Relaxed structures: YScInN3

One point defect at a time was put into YScInN3: Y-on-Sc antisite; Sc-on-In antisite; Y-on-In antisite. The perfect cell has 24 atoms. Its lattice was held, and the atoms relaxed.

A neutral Y-on-Sc antisite in YScInN3 (P3m1), 24-atom cell, relaxed in PBEsol:
{"group": "P3m1", "cell": {"a": 6.641, "c": 7.946}, "sites": [["In", "1a", 0, 0, 0.6719], ["In", "3d", 0.5014, 0.0027, 0.6695], ["N", "1a", 0, 0, 0.1565], ["N", "1b", "1/3", "2/3", 0.5065], ["N", "1c", "2/3", "1/3", 0.8436], ["N", "3d", 0.1614, 0.3228, 0.8389], ["N", "3d", 0.3335, 0.1668, 0.5053], ["N", "3d", 0.5032, 0.0063, 0.1586], ["Sc", "3d", 0.3336, 0.1668, 0.9934], ["Y", "1b", "1/3", "2/3", 0.9884], ["Y", "1c", "2/3", "1/3", 0.3331], ["Y", "3d", 0.166, 0.332, 0.3344]]}

A neutral Sc-on-In antisite in YScInN3 (P3m1), 24-atom cell, relaxed in PBEsol:
{"group": "P3m1", "cell": {"a": 6.641, "c": 7.946}, "sites": [["In", "3d", 0.5, 0.0001, 0.6714], ["N", "1a", 0, 0, 0.1556], ["N", "1b", "1/3", "2/3", 0.5081], ["N", "1c", "2/3", "1/3", 0.8408], ["N", "3d", 0.1626, 0.3251, 0.8429], ["N", "3d", 0.3234, 0.1617, 0.5068], ["N", "3d", 0.5002, 0.0004, 0.155], ["Sc", "1a", 0, 0, 0.6721], ["Sc", "1b", "1/3", "2/3", 0.9911], ["Sc", "3d", 0.3326, 0.1663, 0.9925], ["Y", "1c", "2/3", "1/3", 0.3328], ["Y", "3d", 0.1665, 0.333, 0.3311]]}

A neutral Y-on-In antisite in YScInN3 (P3m1), 24-atom cell, relaxed in PBEsol:
{"group": "P3m1", "cell": {"a": 6.641, "c": 7.946}, "sites": [["In", "3d", 0, 0.5, 0.6709], ["N", "1a", 0, 0, 0.1559], ["N", "1b", "1/3", "2/3", 0.5077], ["N", "1c", "2/3", "1/3", 0.841], ["N", "3d", 0.1668, 0.3336, 0.8484], ["N", "3d", 0.331, 0.1655, 0.5009], ["N", "3d", 0.5009, 0.0018, 0.1546], ["Sc", "1b", "1/3", "2/3", 0.9904], ["Sc", "3d", 0.3364, 0.1682, 0.996], ["Y", "1a", 0, 0, 0.6744], ["Y", "1c", "2/3", "1/3", 0.3325], ["Y", "3d", 0.1672, 0.3343, 0.3287]]}
